Relaxed structures: TiCoSi

Films of TiCoSi with (010) faces were cut to different thicknesses. Each has the bulk's composition, and bare surfaces. Indices refer to the conventional cell of the ordered crystal (Pnma). The in-plane lattice was held at the bulk's, and all atoms relaxed.

The (010) surface of TiCoSi (Pnma), 3.7 Å film, relaxed in PBEsol (GPAW):
12
Lattice="6.8281 0 0 0 6.0587 0 0 0 14.8375" pbc="T T F"
Si 3.708 0.891 6.393
Si 6.534 3.92 6.393
Co 5.904 1.626 6.501
Co 4.338 4.655 6.501
Ti 1.253 0.162 6.752
Ti 2.161 3.191 6.752
Ti 4.667 2.868 8.086
Ti 5.575 5.897 8.086
Co 2.49 1.403 8.336
Co 0.924 4.433 8.336
Si 0.294 2.139 8.444
Si 3.12 5.168 8.444

The (010) surface of TiCoSi (Pnma), 5.5 Å film, relaxed in PBEsol (GPAW):
18
Lattice="6.8281 0 0 0 6.0587 0 0 0 16.675" pbc="T T F"
Si 3.774 0.956 6.39
Si 6.468 3.985 6.39
Co 5.965 1.732 6.506
Co 4.277 4.762 6.506
Ti 1.177 0.22 6.696
Ti 2.237 3.249 6.696
Co 2.662 1.528 8.337
Si 0.42 2.173 8.337
Ti 4.724 3.006 8.337
Co 0.752 4.557 8.337
Si 2.994 5.202 8.337
Ti 5.518 6.035 8.337
Ti 1.177 0.22 9.979
Ti 2.237 3.249 9.979
Co 5.965 1.732 10.169
Co 4.277 4.762 10.169
Si 3.774 0.956 10.285
Si 6.468 3.985 10.285

The (010) surface of TiCoSi (Pnma), 7.3 Å film, relaxed in PBEsol (GPAW):
24
Lattice="6.8281 0 0 0 6.0587 0 0 0 18.5125" pbc="T T F"
Si 4.005 1.293 6.289
Si 6.237 4.322 6.289
Ti 1.48 0.004 6.556
Ti 1.934 3.033 6.556
Co 6.307 1.981 6.652
Co 3.935 5.01 6.652
Ti 5.49 0.067 8.151
Ti 4.752 3.096 8.151
Co 2.944 0.852 8.319
Co 0.47 3.881 8.319
Si 0.796 1.621 8.424
Si 2.618 4.651 8.424
Si 4.21 1.408 10.089
Si 6.032 4.438 10.089
Co 6.359 2.177 10.193
Co 3.884 5.207 10.193
Ti 2.076 2.963 10.362
Ti 1.338 5.992 10.362
Co 2.893 1.048 11.86
Co 0.521 4.078 11.86
Ti 4.894 3.025 11.956
Ti 5.348 6.055 11.956
Si 0.591 1.737 12.224
Si 2.823 4.766 12.224
